Relaxed structures: Ge2SiC2

In Ge2SiC2, every Ge atom was replaced by Sn or Pb. Each began in the structure of Ge2SiC2, and the atoms and the lattice relaxed within its symmetry.

Ge2SiC2 (R3m), unstable to distortion according to a learned potential, relaxed in PBEsol (VASP):
{"group": "R3m", "cell": {"a": 2.976, "c": 51.053}, "sites": [["C", "3a", 0, 0, 0.1293], ["C", "3a", 0, 0, 0.3696], ["C", "3a", 0, 0, 0.7562], ["C", "3a", 0, 0, 0.7857], ["Ge", "3a", 0, 0, 0.0211], ["Ge", "3a", 0, 0, 0.4074], ["Ge", "3a", 0, 0, 0.5423], ["Ge", "3a", 0, 0, 0.598], ["Si", "3a", 0, 0, 0.1671], ["Si", "3a", 0, 0, 0.9734]]}

Ge2SiC2 (R3m), unstable to distortion according to a learned potential, relaxed in LDA (CP2K):
{"group": "R3m", "cell": {"a": 2.947, "c": 50.584}, "sites": [["C", "3a", 0, 0, 0.2145], ["C", "3a", 0, 0, 0.2442], ["C", "3a", 0, 0, 0.6304], ["C", "3a", 0, 0, 0.8709], ["Ge", "3a", 0, 0, 0.402], ["Ge", "3a", 0, 0, 0.4574], ["Ge", "3a", 0, 0, 0.5926], ["Ge", "3a", 0, 0, 0.9786], ["Si", "3a", 0, 0, 0.0263], ["Si", "3a", 0, 0, 0.833]]}

Sn2SiC2 (R3m), unstable to distortion according to a learned potential, relaxed in LDA (CP2K):
{"group": "R3m", "cell": {"a": 3.239, "c": 53.571}, "sites": [["C", "3a", 0, 0, 0.2137], ["C", "3a", 0, 0, 0.2408], ["C", "3a", 0, 0, 0.6297], ["C", "3a", 0, 0, 0.8697], ["Si", "3a", 0, 0, 0.0275], ["Si", "3a", 0, 0, 0.835], ["Sn", "3a", 0, 0, 0.4021], ["Sn", "3a", 0, 0, 0.4615], ["Sn", "3a", 0, 0, 0.5908], ["Sn", "3a", 0, 0, 0.9793]]}

Pb2SiC2 (R3m), unstable to distortion according to a learned potential, relaxed in LDA (CP2K):
{"group": "R3m", "cell": {"a": 3.293, "c": 56.503}, "sites": [["C", "3a", 0, 0, 0.1298], ["C", "3a", 0, 0, 0.3721], ["C", "3a", 0, 0, 0.7611], ["C", "3a", 0, 0, 0.7863], ["Pb", "3a", 0, 0, 0.0212], ["Pb", "3a", 0, 0, 0.4102], ["Pb", "3a", 0, 0, 0.537], ["Pb", "3a", 0, 0, 0.5966], ["Si", "3a", 0, 0, 0.1626], ["Si", "3a", 0, 0, 0.9731]]}
